Relaxed structures: Y2Ir2Co

In Y2Ir2Co at 15 GPa, every Ir atom was replaced by Zn, Rh, Pd or Pt. Each began in the structure of Y2Ir2Co, and the atoms and the lattice relaxed at 15 GPa within its symmetry.

Y2Ir2Co (Immm), at 15 GPa, spin-polarized, relaxed in PBEsol (GPAW):
{"group": "Immm", "cell": {"a": 3.999, "b": 5.339, "c": 8.04}, "sites": [["Co", "2b", 0, 0.5, 0.5], ["Ir", "4g", 0, 0.2578, 0], ["Y", "4i", 0, 0, 0.2977]]}

Y2Zn2Co (Immm), at 15 GPa, relaxed in PBEsol (GPAW):
{"group": "Immm", "cell": {"a": 4.256, "b": 4.592, "c": 8.439}, "sites": [["Co", "2b", 0, 0.5, 0.5], ["Y", "4i", 0, 0, 0.3108], ["Zn", "4g", 0, 0.2495, 0]]}

Y2Rh2Co (Immm), at 15 GPa, spin-polarized, relaxed in PBEsol (GPAW) (doubtful):
{"group": "Immm", "cell": {"a": 3.97, "b": 5.357, "c": 7.916}, "sites": [["Co", "2b", 0, 0.5, 0.5], ["Rh", "4g", 0, 0.2562, 0], ["Y", "4i", 0, 0, 0.2978]]}

Y2Pd2Co (Immm), at 15 GPa, relaxed in PBEsol (GPAW) (doubtful):
{"group": "Immm", "cell": {"a": 4.157, "b": 5.199, "c": 7.953}, "sites": [["Co", "2b", 0, 0.5, 0.5], ["Pd", "4g", 0, 0.2544, 0], ["Y", "4i", 0, 0, 0.3019]]}

Y2Pt2Co (Immm), at 15 GPa, relaxed in PBEsol (GPAW):
{"group": "Immm", "cell": {"a": 4.146, "b": 5.259, "c": 8.02}, "sites": [["Co", "2b", 0, 0.5, 0.5], ["Pt", "4g", 0, 0.253, 0], ["Y", "4i", 0, 0, 0.3033]]}
